Computed properties of Cs2RbTl3I6 (C2/m)

This crystal was built from RbTlI2 (R-3m) by replacing 66.7% of the Rb by K in an ordered pattern, then replacing K by Cs.

We optimised the atoms and lattice with plane-wave HSE06 in VASP, keeping the symmetry. For comparison we relaxed it with r2SCAN (VASP) and the machine-learned potential PET-OMAD-S.

Computing times, on virtual CPUs of a shared Intel Xeon server
Method | k-points | One run
HSE06 (VASP) | 2×2×2 | 6.3 min on 8 CPUs
r2SCAN (VASP) | 3×3×3 | 6.3 min on 2 CPUs
MS2 (VASP) | 3×3×3 | 7.3 min on 2 CPUs
DD-r2SCANH (VASP) | 2×2×2 | 5.3 min on 8 CPUs
PET-OMAD-S | n/a | under 1 s on 1 CPU
One run is the wall time to compute the 12-atom cell from scratch, at fixed geometry with those k-points, plus any analysis of its bands, orbitals and charges, which differs between methods. One run of DD-r2SCANH (VASP) leaves out the run for its permittivity. Semilocal runs correct the energies, forces and stresses of HSE06 (VASP) for a coarse k-mesh, and a single run's time leaves them out.

Spin-orbit coupling is left out of the properties listed below, though the crystal holds I and Tl. The formation energy's elemental references include the I2 molecule. The HSE06 k-mesh is coarse, which can put its gap about 0.05 eV off.

Property | HSE06 | r2SCAN | PET-OMAD-S
Band gap (eV) | 3.89 | 3.47 | n/a
Formation energy (eV/atom) | −1.262 | −1.364 | −1.166
Volume per atom (Å³) | 50.72 | 49.77 | 46.41
Bulk modulus (GPa) | n/a | n/a | 14
Harmonic-mean electron mass (m_e) | 0.443 | 0.457 | n/a

In HSE06 the gap is direct; the valence edge is mainly I p and Tl s; the conduction edge is mainly Tl p and I s. TASK in the program GPAW has no result, as it didn't converge within the allowed steps.

At 0 K, PET-OMAD-S finds no imaginary vibration at the zone centre.

data_Cs2RbTl3I6
_symmetry_space_group_name_H-M 'C2/m'
_symmetry_Int_Tables_number 12
_cell_length_a 9.069
_cell_length_b 15.697
_cell_length_c 9.069
_cell_angle_alpha 90
_cell_angle_beta 109.47
_cell_angle_gamma 90
loop_
_atom_site_label
_atom_site_fract_x
_atom_site_fract_y
_atom_site_fract_z
Rb1 0 0 0
Cs1 0 0.3335 0
I1 0.2335 0 0.7284
I2 0.2517 0.162 0.2693
Tl1 0 0.5 0.5
Tl2 0 0.1667 0.5